Relaxed structures: Rb2Hg7

In Rb2Hg7, a fraction x of the Rb atoms was replaced by K. Every composition used one cell of 9 atoms with 2 of these sites, and the atoms and the lattice relaxed.

Rb2Hg7 (P-3m1), relaxed in optB86b-vdW (VASP):
{"group": "P-3m1", "cell": {"a": 7.024, "c": 6.506}, "sites": [["Hg", "1a", 0, 0, 0], ["Hg", "6i", 0.1809, 0.3617, 0.3337], ["Rb", "2d", "1/3", "2/3", 0.8425]]}

KRbHg7 (P3m1), relaxed in optB86b-vdW (VASP):
{"group": "P3m1", "cell": {"a": 6.988, "c": 6.409}, "sites": [["Hg", "1a", 0, 0, 0.0033], ["Hg", "3d", 0.1826, 0.3652, 0.3318], ["Hg", "3d", 0.3608, 0.1804, 0.6686], ["K", "1b", "1/3", "2/3", 0.8367], ["Rb", "1c", "2/3", "1/3", 0.1587]]}

K2Hg7 (P-3m1), relaxed in PBEsol (GPAW) (doubtful):
{"group": "P-3m1", "cell": {"a": 6.688, "c": 6.397}, "sites": [["Hg", "1a", 0, 0, 0], ["Hg", "6i", 0.1802, 0.3604, 0.3339], ["K", "2d", "1/3", "2/3", 0.8487]]}

K2Hg7 (P-3m1), relaxed in optB86b-vdW (VASP):
{"group": "P-3m1", "cell": {"a": 6.943, "c": 6.313}, "sites": [["Hg", "1a", 0, 0, 0], ["Hg", "6i", 0.1822, 0.3644, 0.3299], ["K", "2d", "1/3", "2/3", 0.837]]}
